Relaxed structures: TiSn3S6Se2

In TiSn3S6Se2, every Ti atom was replaced by Zr, Nb or Hf. Each began in the structure of TiSn3S6Se2, and the atoms and the lattice relaxed within its symmetry.

HfSn3S6Se2 (Cm), held on the lattice of TiSn3S6Se2, relaxed in PBEsol (GPAW):
{"group": "Cm", "cell": {"a": 12.353, "b": 7.496, "c": 7.173, "beta": 123.62}, "sites": [["Hf", "2a", 0.115, 0.5, 0.3535], ["S", "2a", 0.3728, 0, 0.1274], ["S", "2a", 0.3777, 0.5, 0.129], ["S", "4b", 0.1262, 0.2578, 0.6149], ["S", "4b", 0.1264, 0.2567, 0.123], ["Se", "2a", 0.3685, 0, 0.6345], ["Se", "2a", 0.378, 0.5, 0.6486], ["Sn", "2a", 0.1293, 0.5, 0.8717], ["Sn", "4b", 0.3767, 0.2532, 0.3798]]}
